Relaxed structures: MgCd3Te4

In MgCd3Te4, every Te atom was replaced by S or Se. Each began in the structure of MgCd3Te4, and the atoms and the lattice relaxed within its symmetry.

MgCd3Te4 (P3m1), relaxed in r2SCAN (our DFT code):
{"group": "P3m1", "cell": {"a": 4.62, "c": 15.113}, "sites": [["Cd", "1b", "1/3", "2/3", 0.5002], ["Cd", "1c", "2/3", "1/3", 0.2487], ["Cd", "1c", "2/3", "1/3", 0.7524], ["Mg", "1b", "1/3", "2/3", 0.9986], ["Te", "1b", "1/3", "2/3", 0.1844], ["Te", "1b", "1/3", "2/3", 0.6884], ["Te", "1c", "2/3", "1/3", 0.4367], ["Te", "1c", "2/3", "1/3", 0.9406]]}

MgCd3Te4 (P3m1), relaxed in PBEsol (our DFT code):
{"group": "P3m1", "cell": {"a": 4.58, "c": 14.971}, "sites": [["Cd", "1b", "1/3", "2/3", 0.5001], ["Cd", "1c", "2/3", "1/3", 0.2493], ["Cd", "1c", "2/3", "1/3", 0.7516], ["Mg", "1b", "1/3", "2/3", 0.9987], ["Te", "1b", "1/3", "2/3", 0.1855], ["Te", "1b", "1/3", "2/3", 0.6881], ["Te", "1c", "2/3", "1/3", 0.4371], ["Te", "1c", "2/3", "1/3", 0.9395]]}

MgCd3Te4 (P3m1), relaxed in optB86b-vdW (VASP):
{"group": "P3m1", "cell": {"a": 4.615, "c": 15.13}, "sites": [["Cd", "1b", "1/3", "2/3", 0.5004], ["Cd", "1c", "2/3", "1/3", 0.2488], ["Cd", "1c", "2/3", "1/3", 0.7527], ["Mg", "1b", "1/3", "2/3", 0.9985], ["Te", "1b", "1/3", "2/3", 0.184], ["Te", "1b", "1/3", "2/3", 0.6883], ["Te", "1c", "2/3", "1/3", 0.4365], ["Te", "1c", "2/3", "1/3", 0.9407]]}

MgCd3Te4 (P3m1), relaxed in WC (SIESTA):
{"group": "P3m1", "cell": {"a": 4.599, "c": 14.989}, "sites": [["Cd", "1b", "1/3", "2/3", 0.4998], ["Cd", "1c", "2/3", "1/3", 0.2494], ["Cd", "1c", "2/3", "1/3", 0.751], ["Mg", "1b", "1/3", "2/3", 0.9987], ["Te", "1b", "1/3", "2/3", 0.1861], ["Te", "1b", "1/3", "2/3", 0.6881], ["Te", "1c", "2/3", "1/3", 0.4375], ["Te", "1c", "2/3", "1/3", 0.9393]]}

MgCd3S4 (P3m1), relaxed in r2SCAN (our DFT code):
{"group": "P3m1", "cell": {"a": 4.129, "c": 13.396}, "sites": [["Cd", "1b", "1/3", "2/3", 0.4998], ["Cd", "1c", "2/3", "1/3", 0.2455], ["Cd", "1c", "2/3", "1/3", 0.7548], ["Mg", "1b", "1/3", "2/3", 0.9978], ["S", "1b", "1/3", "2/3", 0.1809], ["S", "1b", "1/3", "2/3", 0.6901], ["S", "1c", "2/3", "1/3", 0.4357], ["S", "1c", "2/3", "1/3", 0.9452]]}

MgCd3S4 (P3m1), relaxed in PBEsol (our DFT code):
{"group": "P3m1", "cell": {"a": 4.1, "c": 13.282}, "sites": [["Cd", "1b", "1/3", "2/3", 0.4997], ["Cd", "1c", "2/3", "1/3", 0.246], ["Cd", "1c", "2/3", "1/3", 0.7542], ["Mg", "1b", "1/3", "2/3", 0.9975], ["S", "1b", "1/3", "2/3", 0.1821], ["S", "1b", "1/3", "2/3", 0.69], ["S", "1c", "2/3", "1/3", 0.4362], ["S", "1c", "2/3", "1/3", 0.9443]]}

MgCd3S4 (P3m1), relaxed in WC (SIESTA):
{"group": "P3m1", "cell": {"a": 4.12, "c": 13.316}, "sites": [["Cd", "1b", "1/3", "2/3", 0.4996], ["Cd", "1c", "2/3", "1/3", 0.2462], ["Cd", "1c", "2/3", "1/3", 0.7538], ["Mg", "1b", "1/3", "2/3", 0.9972], ["S", "1b", "1/3", "2/3", 0.1826], ["S", "1b", "1/3", "2/3", 0.69], ["S", "1c", "2/3", "1/3", 0.4365], ["S", "1c", "2/3", "1/3", 0.9441]]}

MgCd3Se4 (P3m1), relaxed in r2SCAN (our DFT code):
{"group": "P3m1", "cell": {"a": 4.311, "c": 14.03}, "sites": [["Cd", "1b", "1/3", "2/3", 0.5], ["Cd", "1c", "2/3", "1/3", 0.2465], ["Cd", "1c", "2/3", "1/3", 0.7543], ["Mg", "1b", "1/3", "2/3", 0.9978], ["Se", "1b", "1/3", "2/3", 0.1818], ["Se", "1b", "1/3", "2/3", 0.6896], ["Se", "1c", "2/3", "1/3", 0.436], ["Se", "1c", "2/3", "1/3", 0.9439]]}

MgCd3Se4 (P3m1), relaxed in PBEsol (our DFT code):
{"group": "P3m1", "cell": {"a": 4.283, "c": 13.919}, "sites": [["Cd", "1b", "1/3", "2/3", 0.4999], ["Cd", "1c", "2/3", "1/3", 0.247], ["Cd", "1c", "2/3", "1/3", 0.7536], ["Mg", "1b", "1/3", "2/3", 0.9976], ["Se", "1b", "1/3", "2/3", 0.1829], ["Se", "1b", "1/3", "2/3", 0.6895], ["Se", "1c", "2/3", "1/3", 0.4364], ["Se", "1c", "2/3", "1/3", 0.943]]}

MgCd3Se4 (P3m1), relaxed in optB86b-vdW (VASP):
{"group": "P3m1", "cell": {"a": 4.317, "c": 14.085}, "sites": [["Cd", "1b", "1/3", "2/3", 0.5003], ["Cd", "1c", "2/3", "1/3", 0.2466], ["Cd", "1c", "2/3", "1/3", 0.7549], ["Mg", "1b", "1/3", "2/3", 0.9975], ["Se", "1b", "1/3", "2/3", 0.1811], ["Se", "1b", "1/3", "2/3", 0.6896], ["Se", "1c", "2/3", "1/3", 0.4357], ["Se", "1c", "2/3", "1/3", 0.9443]]}

MgCd3Se4 (P3m1), relaxed in HSE06 (VASP):
{"group": "P3m1", "cell": {"a": 4.318, "c": 14.042}, "sites": [["Cd", "1b", "1/3", "2/3", 0.5], ["Cd", "1c", "2/3", "1/3", 0.246], ["Cd", "1c", "2/3", "1/3", 0.7546], ["Mg", "1b", "1/3", "2/3", 0.9978], ["Se", "1b", "1/3", "2/3", 0.1815], ["Se", "1b", "1/3", "2/3", 0.6899], ["Se", "1c", "2/3", "1/3", 0.4358], ["Se", "1c", "2/3", "1/3", 0.9443]]}

MgCd3Se4 (P3m1), relaxed in WC (SIESTA):
{"group": "P3m1", "cell": {"a": 4.304, "c": 13.964}, "sites": [["Cd", "1b", "1/3", "2/3", 0.4998], ["Cd", "1c", "2/3", "1/3", 0.2473], ["Cd", "1c", "2/3", "1/3", 0.7532], ["Mg", "1b", "1/3", "2/3", 0.9975], ["Se", "1b", "1/3", "2/3", 0.1833], ["Se", "1b", "1/3", "2/3", 0.6894], ["Se", "1c", "2/3", "1/3", 0.4367], ["Se", "1c", "2/3", "1/3", 0.9428]]}
